Relaxed structures: MgZn7S4Se4

In MgZn7S4Se4, every Zn atom was replaced by Mn, Cd or Hg. Each began in the structure of MgZn7S4Se4, and the atoms and the lattice relaxed within its symmetry.

MgZn7S4Se4 (P3m1), relaxed in r2SCAN (VASP):
{"group": "P3m1", "cell": {"a": 3.93, "c": 25.792}, "sites": [["Mg", "1b", "1/3", "2/3", 0.2445], ["S", "1b", "1/3", "2/3", 0.0936], ["S", "1b", "1/3", "2/3", 0.8459], ["S", "1c", "2/3", "1/3", 0.2124], ["S", "1c", "2/3", "1/3", 0.4697], ["Se", "1b", "1/3", "2/3", 0.3445], ["Se", "1b", "1/3", "2/3", 0.5928], ["Se", "1c", "2/3", "1/3", 0.7214], ["Se", "1c", "2/3", "1/3", 0.969], ["Zn", "1b", "1/3", "2/3", 0.0029], ["Zn", "1b", "1/3", "2/3", 0.4973], ["Zn", "1b", "1/3", "2/3", 0.7553], ["Zn", "1c", "2/3", "1/3", 0.1217], ["Zn", "1c", "2/3", "1/3", 0.3791], ["Zn", "1c", "2/3", "1/3", 0.6263], ["Zn", "1c", "2/3", "1/3", 0.8735]]}

MgZn7S4Se4 (P3m1), relaxed in PBEsol (Quantum ESPRESSO):
{"group": "P3m1", "cell": {"a": 3.902, "c": 25.65}, "sites": [["Mg", "1b", "1/3", "2/3", 0.2445], ["S", "1b", "1/3", "2/3", 0.0933], ["S", "1b", "1/3", "2/3", 0.846], ["S", "1c", "2/3", "1/3", 0.2116], ["S", "1c", "2/3", "1/3", 0.47], ["Se", "1b", "1/3", "2/3", 0.345], ["Se", "1b", "1/3", "2/3", 0.5928], ["Se", "1c", "2/3", "1/3", 0.7215], ["Se", "1c", "2/3", "1/3", 0.9688], ["Zn", "1b", "1/3", "2/3", 0.0029], ["Zn", "1b", "1/3", "2/3", 0.4974], ["Zn", "1b", "1/3", "2/3", 0.7555], ["Zn", "1c", "2/3", "1/3", 0.1211], ["Zn", "1c", "2/3", "1/3", 0.3796], ["Zn", "1c", "2/3", "1/3", 0.6265], ["Zn", "1c", "2/3", "1/3", 0.8734]]}

MgMn7S4Se4 (P3m1), spin-polarized, not the ground state, relaxed in PBEsol (Quantum ESPRESSO):
{"group": "P3m1", "cell": {"a": 4.045, "c": 26.11}, "sites": [["Mg", "1b", "1/3", "2/3", 0.2427], ["Mn", "1b", "1/3", "2/3", 0.0055], ["Mn", "1b", "1/3", "2/3", 0.4933], ["Mn", "1b", "1/3", "2/3", 0.7567], ["Mn", "1c", "2/3", "1/3", 0.1232], ["Mn", "1c", "2/3", "1/3", 0.3763], ["Mn", "1c", "2/3", "1/3", 0.6253], ["Mn", "1c", "2/3", "1/3", 0.8735], ["S", "1b", "1/3", "2/3", 0.0973], ["S", "1b", "1/3", "2/3", 0.8483], ["S", "1c", "2/3", "1/3", 0.2145], ["S", "1c", "2/3", "1/3", 0.4679], ["Se", "1b", "1/3", "2/3", 0.3419], ["Se", "1b", "1/3", "2/3", 0.5907], ["Se", "1c", "2/3", "1/3", 0.7219], ["Se", "1c", "2/3", "1/3", 0.9711]]}

MgCd7S4Se4 (P3m1), relaxed in PBEsol (Quantum ESPRESSO):
{"group": "P3m1", "cell": {"a": 4.205, "c": 27.402}, "sites": [["Cd", "1b", "1/3", "2/3", 0.0071], ["Cd", "1b", "1/3", "2/3", 0.4928], ["Cd", "1b", "1/3", "2/3", 0.7553], ["Cd", "1c", "2/3", "1/3", 0.1278], ["Cd", "1c", "2/3", "1/3", 0.3725], ["Cd", "1c", "2/3", "1/3", 0.6242], ["Cd", "1c", "2/3", "1/3", 0.8757], ["Mg", "1b", "1/3", "2/3", 0.2432], ["S", "1b", "1/3", "2/3", 0.0994], ["S", "1b", "1/3", "2/3", 0.8476], ["S", "1c", "2/3", "1/3", 0.2203], ["S", "1c", "2/3", "1/3", 0.4648], ["Se", "1b", "1/3", "2/3", 0.3374], ["Se", "1b", "1/3", "2/3", 0.5893], ["Se", "1c", "2/3", "1/3", 0.7204], ["Se", "1c", "2/3", "1/3", 0.9722]]}

MgHg7S4Se4 (P3m1), relaxed in PBEsol (Quantum ESPRESSO):
{"group": "P3m1", "cell": {"a": 4.234, "c": 27.633}, "sites": [["Hg", "1b", "1/3", "2/3", 0.0076], ["Hg", "1b", "1/3", "2/3", 0.492], ["Hg", "1b", "1/3", "2/3", 0.7554], ["Hg", "1c", "2/3", "1/3", 0.1289], ["Hg", "1c", "2/3", "1/3", 0.3719], ["Hg", "1c", "2/3", "1/3", 0.624], ["Hg", "1c", "2/3", "1/3", 0.8759], ["Mg", "1b", "1/3", "2/3", 0.2429], ["S", "1b", "1/3", "2/3", 0.0999], ["S", "1b", "1/3", "2/3", 0.8476], ["S", "1c", "2/3", "1/3", 0.2217], ["S", "1c", "2/3", "1/3", 0.4642], ["Se", "1b", "1/3", "2/3", 0.3368], ["Se", "1b", "1/3", "2/3", 0.5888], ["Se", "1c", "2/3", "1/3", 0.7199], ["Se", "1c", "2/3", "1/3", 0.9724]]}

MgMn7S4Se4 (P3m1), held on the lattice of MgZn7S4Se4, spin-polarized, relaxed in r2SCAN (VASP):
{"group": "P3m1", "cell": {"a": 3.93, "c": 25.791}, "sites": [["Mg", "1b", "1/3", "2/3", 0.243], ["Mn", "1b", "1/3", "2/3", 0.0071], ["Mn", "1b", "1/3", "2/3", 0.4932], ["Mn", "1b", "1/3", "2/3", 0.757], ["Mn", "1c", "2/3", "1/3", 0.1255], ["Mn", "1c", "2/3", "1/3", 0.375], ["Mn", "1c", "2/3", "1/3", 0.6254], ["Mn", "1c", "2/3", "1/3", 0.8748], ["S", "1b", "1/3", "2/3", 0.0984], ["S", "1b", "1/3", "2/3", 0.8482], ["S", "1c", "2/3", "1/3", 0.2164], ["S", "1c", "2/3", "1/3", 0.4662], ["Se", "1b", "1/3", "2/3", 0.3391], ["Se", "1b", "1/3", "2/3", 0.5891], ["Se", "1c", "2/3", "1/3", 0.7208], ["Se", "1c", "2/3", "1/3", 0.9708]]}

MgMn7S4Se4 (P3m1), held on the lattice of MgZn7S4Se4, spin-polarized, relaxed in PBEsol (Quantum ESPRESSO):
{"group": "P3m1", "cell": {"a": 3.902, "c": 25.649}, "sites": [["Mg", "1b", "1/3", "2/3", 0.2433], ["Mn", "1b", "1/3", "2/3", 0.0053], ["Mn", "1b", "1/3", "2/3", 0.4939], ["Mn", "1b", "1/3", "2/3", 0.7577], ["Mn", "1c", "2/3", "1/3", 0.1228], ["Mn", "1c", "2/3", "1/3", 0.3784], ["Mn", "1c", "2/3", "1/3", 0.6263], ["Mn", "1c", "2/3", "1/3", 0.8729], ["S", "1b", "1/3", "2/3", 0.0959], ["S", "1b", "1/3", "2/3", 0.848], ["S", "1c", "2/3", "1/3", 0.2136], ["S", "1c", "2/3", "1/3", 0.469], ["Se", "1b", "1/3", "2/3", 0.3418], ["Se", "1b", "1/3", "2/3", 0.5904], ["Se", "1c", "2/3", "1/3", 0.7215], ["Se", "1c", "2/3", "1/3", 0.9694]]}
